Relaxed structures: Li8GeO6

In Li8GeO6, every Ge atom was replaced by Si or Ti. Each began in the structure of Li8GeO6, and the atoms and the lattice relaxed within its symmetry.

Li8SiO6 (P63cm), relaxed in PBEsol (VASP):
{"group": "P6_3cm", "cell": {"a": 5.398, "c": 10.619}, "sites": [["Li", "4b", "1/3", "2/3", 0.4122], ["Li", "6c", 0, 0.3072, 0.2707], ["Li", "6c", 0, 0.3949, 0.6295], ["O", "2a", 0, 0, 0.1581], ["O", "4b", "1/3", "2/3", 0.2204], ["O", "6c", 0, 0.2901, 0.4535], ["Si", "2a", 0, 0, 0.0002]]}

Li8TiO6 (P63cm), relaxed in PBEsol (VASP):
{"group": "P6_3cm", "cell": {"a": 5.524, "c": 10.753}, "sites": [["Li", "4b", "1/3", "2/3", 0.4092], ["Li", "6c", 0, 0.3131, 0.2708], ["Li", "6c", 0, 0.4011, 0.6302], ["O", "2a", 0, 0, 0.1707], ["O", "4b", "1/3", "2/3", 0.2187], ["O", "6c", 0, 0.314, 0.4521], ["Ti", "2a", 0, 0, 0.4995]]}
